Computed properties of Fe2CoPd2Ni (Amm2)

The starting structure is that of FePd (P4/mmm), with 1/3 of the Pd replaced by Ni and 1/3 of the Fe replaced by Co in one ordered arrangement.

How was it computed?
The geometry is from PBE (VASP, 450 eV cutoff) under symmetry constraints. Single-point runs followed with r2SCAN (VASP). Values from the machine-learned potential PET-OMat-S follow a separate relaxation.

Computing times, on virtual CPUs of a shared server
Method | k-points | One run
PBE (VASP) | 10×11×11 | 2.4 min on 8 CPUs
r2SCAN (VASP) | 10×11×11 | 12 min on 16 CPUs
PET-OMat-S | n/a | under 1 s on 1 CPU
One run is the wall time to compute the 6-atom cell from scratch, at fixed geometry with those k-points, plus any analysis of its bands, orbitals and charges, which differs between methods.

The density of states is a broadened average over interpolated bands, and can be 20% or more from the value at the Fermi level itself. Bulk Fe2CoPd2Ni was computed with parallel spins. At its relaxed geometry under PBE, one antiparallel start ends about 80 meV per magnetic atom higher, and no other order was tried.

Where are the atoms?
The crystal is orthorhombic, Amm2 (No. 38), with a = 3.754 Å, b = 3.698 Å, c = 11.113 Å. Its sites are Fe 2a (0, 0, 0.9981), 2a (0, 0, 0.3302); Co 2a (0, 0, 0.6726); Ni 2b (1/2, 0, 0.8322); Pd 2b (1/2, 0, 0.4959), 2b (1/2, 0, 0.1710).

What is known of its stability?
At 0 K, PET-OMat-S finds no imaginary vibration in a supercell of 48 atoms.

What does the calculation predict?
Property | PBE | PET-OMat-S | r2SCAN
Formation energy (eV/atom) | −0.024 | −0.026 | n/a
Spin moment per atom (μB) | 1.49 | n/a | 1.59
Volume per atom (Å³) | 12.86 | 12.80 | n/a
Bulk modulus (GPa) | n/a | 155 | n/a
Density of states at E_F (states/eV per atom) | 0.80 | n/a | 0.66

It has no band gap in PBE, and the states at the Fermi level are mainly Fe d and Co d.